Relaxed structures: Cu6Sn5

In Cu6Sn5, every Cu atom was replaced by Si or Au. Each began in the structure of Cu6Sn5, and the atoms and the lattice relaxed within its symmetry.

Cu6Sn5 (C2/c), relaxed in PBEsol:
{"group": "C2/c", "cell": {"a": 10.885, "b": 7.258, "c": 9.786, "beta": 98.84}, "sites": [["Cu", "4a", 0, 0, 0], ["Cu", "4e", 0, 0.1611, 0.25], ["Cu", "8f", 0.1013, 0.4726, 0.2035], ["Cu", "8f", 0.1936, 0.0041, 0.8906], ["Sn", "4e", 0, 0.2, 0.75], ["Sn", "8f", 0.1079, 0.3373, 0.4713], ["Sn", "8f", 0.214, 0.1556, 0.1427]]}

Au6Sn5 (C2/c), relaxed in r2SCAN:
{"group": "C2/c", "cell": {"a": 12.181, "b": 7.727, "c": 10.671, "beta": 97.44}, "sites": [["Au", "4a", 0, 0, 0], ["Au", "4e", 0, 0.1781, 0.25], ["Au", "8f", 0.1165, 0.4975, 0.2389], ["Au", "8f", 0.1985, 0.0028, 0.8975], ["Sn", "4e", 0, 0.1871, 0.75], ["Sn", "8f", 0.1096, 0.3349, 0.4821], ["Sn", "8f", 0.2042, 0.1702, 0.139]]}

Au6Sn5 (C2/c), held on the lattice of Cu6Sn5, relaxed in PBEsol:
{"group": "C2/c", "cell": {"a": 10.885, "b": 7.258, "c": 9.786, "beta": 98.84}, "sites": [["Au", "4a", 0, 0, 0], ["Au", "4e", 0, 0.1538, 0.25], ["Au", "8f", 0.1032, 0.4744, 0.2053], ["Au", "8f", 0.1987, 0.0134, 0.8965], ["Sn", "4e", 0, 0.206, 0.75], ["Sn", "8f", 0.1068, 0.3342, 0.4756], ["Sn", "8f", 0.2184, 0.1534, 0.1441]]}

Au6Sn5 (C2/c), held on the lattice of Cu6Sn5, relaxed in r2SCAN (doubtful: this method may have relaxed the cell to another structure than the given one):
{"group": "C2/c", "cell": {"a": 10.955, "b": 7.291, "c": 9.837, "beta": 98.77}, "sites": [["Au", "4a", 0, 0, 0], ["Au", "4e", 0, 0.1699, 0.25], ["Au", "8f", 0.1277, 0.4849, 0.2637], ["Au", "8f", 0.2073, 0.0416, 0.4031], ["Sn", "4e", 0, 0.1936, 0.75], ["Sn", "8f", 0.0773, 0.3469, 0.4967], ["Sn", "8f", 0.2048, 0.1961, 0.1236]]}
